Computed properties of Mn3Co4Si (I4/mmm)

The starting structure is a calculated one from the Alexandria database (agm006076599).

How was it computed?
We optimised the atoms and lattice with plane-wave PBEsol in VASP, keeping the symmetry. For comparison we relaxed it with the machine-learned potential PET-OMat-S and r2SCAN+rVV10 (VASP).

Computing times, on virtual CPUs of a shared Intel Xeon server
Method | k-points | One run
PBEsol (VASP) | 10×10×10 | not given
r2SCAN+rVV10 (VASP) | 10×10×10 | not given
PET-OMat-S | n/a | under 1 s on 1 CPU
PBEsol+DMFT (w2dynamics) | 12×12×12 | 17 min on 8 CPUs
One run is the wall time to compute the 8-atom cell from scratch, at fixed geometry with those k-points, plus any analysis of its bands, orbitals and charges, which differs between methods. DMFT's k-points and times are for primitive cells, which can have fewer atoms, and one run covers its bands and all the iterations of its loop.

The formation energy's elemental references include antiferromagnetic fcc Mn. The anisotropy is the energy with the spins across an axis, as a mean over such directions, less that with them along it. Here that axis is the crystal's main axis of symmetry. It is the spin-orbit part alone, with no dipolar or shape energy, for a perfectly ordered crystal at 0 K, from the magnetic force theorem on a finer k-mesh than the one listed (in the first method, 17×17×17). In tests on 17 metals, PBEsol gave the measured sign for 16, but came within a factor of two for only 10. The spins were started parallel, and another order may lie lower.

Where are the atoms?
Tetragonal, I4/mmm (No. 139), with a = 3.951 Å, c = 11.197 Å
Si 2b (0, 0, 1/2)
Mn 2a (0, 0, 0), 4e (0, 0, 0.2515)
Co 8g (0, 1/2, 0.1235)

What is known of its stability?
At 0 K, PET-OMat-S finds no imaginary vibration in a supercell of 64 atoms.

What does the calculation predict?
Property | PBEsol | PET-OMat-S | r2SCAN+rVV10
Formation energy (eV/atom) | −0.231 | −0.257 | −0.344
Spin moment per atom (μB) | 1.62 | n/a | 1.63
Volume per atom (Å³) | 10.92 | 11.36 | 11.10
Magnetocrystalline anisotropy (positive for an easy axis), in meV/atom | 0.007 | n/a | n/a

It has no band gap in PBEsol, and the states at the Fermi level are mainly Mn d and Co d. r2SCAN-L in the program VASP has no result, as it failed a test of convergence. Dynamical mean-field theory (PBEsol+DMFT in w2dynamics; U = 7.3 eV and J = 0.88 eV on Co d; U = 6 eV and J = 0.76 eV on Mn d) describes the paramagnet at 600 K. Such results depend on U and J. The paramagnet is a bad metal, in which d electrons of Mn scatter too strongly to form quasiparticles, so it has no mass enhancement. It has unscreened d moments of up to 3.3 μB.